Relaxed structures: ScTe

In ScTe, every Te atom was replaced by S or Se. Each began in the structure of ScTe, and the atoms and the lattice relaxed within its symmetry.

ScTe (P63/mmc), relaxed in PW91 (VASP):
{"group": "P6_3/mmc", "cell": {"a": 4.138, "c": 6.958}, "sites": [["Sc", "2a", 0, 0, 0], ["Te", "2c", "1/3", "2/3", 0.25]]}

ScTe (P63/mmc), relaxed in optB88-vdW (SIESTA):
{"group": "P6_3/mmc", "cell": {"a": 4.168, "c": 6.904}, "sites": [["Sc", "2a", 0, 0, 0], ["Te", "2c", "1/3", "2/3", 0.25]]}

ScS (P63/mmc), relaxed in optB88-vdW (SIESTA):
{"group": "P6_3/mmc", "cell": {"a": 3.621, "c": 6.398}, "sites": [["S", "2c", "1/3", "2/3", 0.25], ["Sc", "2a", 0, 0, 0]]}

ScSe (P63/mmc), relaxed in PW91 (VASP):
{"group": "P6_3/mmc", "cell": {"a": 3.798, "c": 6.668}, "sites": [["Sc", "2a", 0, 0, 0], ["Se", "2c", "1/3", "2/3", 0.25]]}

ScSe (P63/mmc), relaxed in optB88-vdW (SIESTA):
{"group": "P6_3/mmc", "cell": {"a": 3.82, "c": 6.64}, "sites": [["Sc", "2a", 0, 0, 0], ["Se", "2c", "1/3", "2/3", 0.25]]}

ScSe (P63/mmc), held on the lattice of ScTe, relaxed in PBEsol (our DFT code):
{"group": "P6_3/mmc", "cell": {"a": 4.035, "c": 6.961}, "sites": [["Sc", "2a", 0, 0, 0], ["Se", "2c", "1/3", "2/3", 0.25]]}

ScSe (P63/mmc), held on the lattice of ScTe, relaxed in optB88-vdW (SIESTA):
{"group": "P6_3/mmc", "cell": {"a": 4.166, "c": 6.909}, "sites": [["Sc", "2a", 0, 0, 0], ["Se", "2c", "1/3", "2/3", 0.25]]}
